Relaxed structures: Al2Cu

Biaxial strain was applied to Al2Cu in the (100) plane. Positive strain is tensile. The atoms and the rest of the lattice relaxed, so that the only stress is the imposed one.

Al2Cu (I4/mcm), relaxed in r2SCAN+D3(BJ):
{"group": "I4/mcm", "cell": {"a": 5.953, "c": 4.782}, "sites": [["Al", "8h", 0.1592, 0.3408, 0.5], ["Cu", "4a", 0, 0, 0.25]]}

Al2Cu (I4/mcm), -2.4% biaxial strain in the (100) plane, relaxed in r2SCAN:
{"group": "Ibam", "cell": {"a": 5.848, "b": 6.105, "c": 4.697}, "sites": [["Al", "8j", 0.1551, 0.3388, 0.5], ["Cu", "4a", 0, 0, 0.25]]}

Al2Cu (I4/mcm), -2.4% biaxial strain in the (100) plane, relaxed in PBEsol:
{"group": "Ibam", "cell": {"a": 5.848, "b": 6.099, "c": 4.713}, "sites": [["Al", "8j", 0.1552, 0.3391, 0.5], ["Cu", "4a", 0, 0, 0.25]]}

Al2Cu (I4/mcm), -2.4% biaxial strain in the (100) plane, relaxed in r2SCAN+D3(BJ):
{"group": "Ibam", "cell": {"a": 5.811, "b": 6.067, "c": 4.667}, "sites": [["Al", "8j", 0.1549, 0.3389, 0.5], ["Cu", "4a", 0, 0, 0.25]]}

Al2Cu (I4/mcm), -2.4% biaxial strain in the (100) plane, relaxed in HSE06:
{"group": "Ibam", "cell": {"a": 5.926, "b": 6.148, "c": 4.69}, "sites": [["Al", "8j", 0.1543, 0.3407, 0.5], ["Cu", "4a", 0, 0, 0.25]]}

Al2Cu (I4/mcm), -1.2% biaxial strain in the (100) plane, relaxed in r2SCAN:
{"group": "Ibam", "cell": {"a": 5.92, "b": 6.039, "c": 4.755}, "sites": [["Al", "8j", 0.1575, 0.3397, 0.5], ["Cu", "4a", 0, 0, 0.25]]}

Al2Cu (I4/mcm), -1.2% biaxial strain in the (100) plane, relaxed in PBEsol:
{"group": "Ibam", "cell": {"a": 5.92, "b": 6.04, "c": 4.771}, "sites": [["Al", "8j", 0.1574, 0.3399, 0.5], ["Cu", "4a", 0, 0, 0.25]]}

Al2Cu (I4/mcm), -1.2% biaxial strain in the (100) plane, relaxed in r2SCAN+D3(BJ):
{"group": "Ibam", "cell": {"a": 5.882, "b": 6.002, "c": 4.724}, "sites": [["Al", "8j", 0.1573, 0.3399, 0.5], ["Cu", "4a", 0, 0, 0.25]]}

Al2Cu (I4/mcm), -1.2% biaxial strain in the (100) plane, relaxed in HSE06:
{"group": "Ibam", "cell": {"a": 5.998, "b": 6.106, "c": 4.748}, "sites": [["Al", "8j", 0.1559, 0.3417, 0.5], ["Cu", "4a", 0, 0, 0.25]]}

Al2Cu (I4/mcm), +1.2% biaxial strain in the (100) plane, relaxed in r2SCAN:
{"group": "Ibam", "cell": {"a": 5.936, "b": 6.063, "c": 4.871}, "sites": [["Al", "8j", 0.1585, 0.3384, 0], ["Cu", "4a", 0, 0, 0.25]]}

Al2Cu (I4/mcm), +1.2% biaxial strain in the (100) plane, relaxed in PBEsol:
{"group": "Ibam", "cell": {"a": 5.939, "b": 6.064, "c": 4.887}, "sites": [["Al", "8j", 0.1585, 0.3387, 0], ["Cu", "4a", 0, 0, 0.25]]}

Al2Cu (I4/mcm), +1.2% biaxial strain in the (100) plane, relaxed in r2SCAN+D3(BJ):
{"group": "Ibam", "cell": {"a": 5.896, "b": 6.025, "c": 4.839}, "sites": [["Al", "8j", 0.1582, 0.3386, 0], ["Cu", "4a", 0, 0, 0.25]]}

Al2Cu (I4/mcm), +1.2% biaxial strain in the (100) plane, relaxed in HSE06:
{"group": "Ibam", "cell": {"a": 6.023, "b": 6.144, "c": 4.863}, "sites": [["Al", "8j", 0.1566, 0.3402, 0], ["Cu", "4a", 0, 0, 0.25]]}

Al2Cu (I4/mcm), +2.4% biaxial strain in the (100) plane, relaxed in r2SCAN:
{"group": "Ibam", "cell": {"a": 5.869, "b": 6.135, "c": 4.928}, "sites": [["Al", "8j", 0.1575, 0.3359, 0], ["Cu", "4a", 0, 0, 0.25]]}

Al2Cu (I4/mcm), +2.4% biaxial strain in the (100) plane, relaxed in PBEsol:
{"group": "Ibam", "cell": {"a": 5.872, "b": 6.136, "c": 4.945}, "sites": [["Al", "8j", 0.1574, 0.3363, 0], ["Cu", "4a", 0, 0, 0.25]]}

Al2Cu (I4/mcm), +2.4% biaxial strain in the (100) plane, relaxed in r2SCAN+D3(BJ):
{"group": "Ibam", "cell": {"a": 5.831, "b": 6.096, "c": 4.896}, "sites": [["Al", "8j", 0.1572, 0.3362, 0], ["Cu", "4a", 0, 0, 0.25]]}

Al2Cu (I4/mcm), +2.4% biaxial strain in the (100) plane, relaxed in HSE06:
{"group": "Ibam", "cell": {"a": 5.914, "b": 6.217, "c": 4.921}, "sites": [["Al", "8j", 0.1547, 0.3366, 0], ["Cu", "4a", 0, 0, 0.25]]}

Al2Cu (I4/mcm), +2.4% biaxial strain in the (100) plane, other dimensions held, relaxed in r2SCAN:
{"group": "Ibam", "cell": {"a": 5.992, "b": 6.135, "c": 4.928}, "sites": [["Al", "8j", 0.1588, 0.3378, 0], ["Cu", "4a", 0, 0, 0.25]]}

Al2Cu (I4/mcm), +2.4% biaxial strain in the (100) plane, other dimensions held, relaxed in PBEsol:
{"group": "Ibam", "cell": {"a": 5.992, "b": 6.136, "c": 4.945}, "sites": [["Al", "8j", 0.1588, 0.338, 0], ["Cu", "4a", 0, 0, 0.25]]}

Al2Cu (I4/mcm), +2.4% biaxial strain in the (100) plane, other dimensions held, relaxed in r2SCAN+D3(BJ):
{"group": "Ibam", "cell": {"a": 5.953, "b": 6.096, "c": 4.896}, "sites": [["Al", "8j", 0.1585, 0.3381, 0], ["Cu", "4a", 0, 0, 0.25]]}

Al2Cu (I4/mcm), +2.4% biaxial strain in the (100) plane, other dimensions held, relaxed in HSE06:
{"group": "Ibam", "cell": {"a": 6.071, "b": 6.217, "c": 4.921}, "sites": [["Al", "8j", 0.1566, 0.3395, 0], ["Cu", "4a", 0, 0, 0.25]]}
